Relaxed structures: BeZn4S4Se

In BeZn4S4Se, every Zn atom was replaced by Cd or Hg. Each began in the structure of BeZn4S4Se, and the atoms and the lattice relaxed within its symmetry.

BeZn4S4Se (R3m), relaxed in r2SCAN+D4:
{"group": "R3m", "cell": {"a": 3.763, "c": 46.451}, "sites": [["Be", "3a", 0, 0, 0.4662], ["S", "3a", 0, 0, 0.052], ["S", "3a", 0, 0, 0.3182], ["S", "3a", 0, 0, 0.5113], ["S", "3a", 0, 0, 0.7861], ["Se", "3a", 0, 0, 0.9142], ["Zn", "3a", 0, 0, 0.0022], ["Zn", "3a", 0, 0, 0.2685], ["Zn", "3a", 0, 0, 0.7361], ["Zn", "3a", 0, 0, 0.8619]]}

BeCd4S4Se (R3m), unstable to distortion according to a learned potential, relaxed in PBEsol:
{"group": "R3m", "cell": {"a": 4.004, "c": 50.16}, "sites": [["Be", "3a", 0, 0, 0.5331], ["Cd", "3a", 0, 0, 0.1399], ["Cd", "3a", 0, 0, 0.2611], ["Cd", "3a", 0, 0, 0.7319], ["Cd", "3a", 0, 0, 0.9967], ["S", "3a", 0, 0, 0.2111], ["S", "3a", 0, 0, 0.492], ["S", "3a", 0, 0, 0.6824], ["S", "3a", 0, 0, 0.947], ["Se", "3a", 0, 0, 0.0881]]}

BeHg4S4Se (R3m), unstable to distortion according to a learned potential, relaxed in PBEsol:
{"group": "R3m", "cell": {"a": 4.013, "c": 50.879}, "sites": [["Be", "3a", 0, 0, 0.5334], ["Hg", "3a", 0, 0, 0.1396], ["Hg", "3a", 0, 0, 0.2602], ["Hg", "3a", 0, 0, 0.7313], ["Hg", "3a", 0, 0, 0.996], ["S", "3a", 0, 0, 0.211], ["S", "3a", 0, 0, 0.493], ["S", "3a", 0, 0, 0.6829], ["S", "3a", 0, 0, 0.9472], ["Se", "3a", 0, 0, 0.0887]]}

BeHg4S4Se (R3m), unstable to distortion according to a learned potential, relaxed in r2SCAN+D4:
{"group": "R3m", "cell": {"a": 4.017, "c": 51.383}, "sites": [["Be", "3a", 0, 0, 0.4668], ["Hg", "3a", 0, 0, 0.0042], ["Hg", "3a", 0, 0, 0.2688], ["Hg", "3a", 0, 0, 0.7401], ["Hg", "3a", 0, 0, 0.8607], ["S", "3a", 0, 0, 0.0525], ["S", "3a", 0, 0, 0.3169], ["S", "3a", 0, 0, 0.5067], ["S", "3a", 0, 0, 0.7888], ["Se", "3a", 0, 0, 0.9111]]}
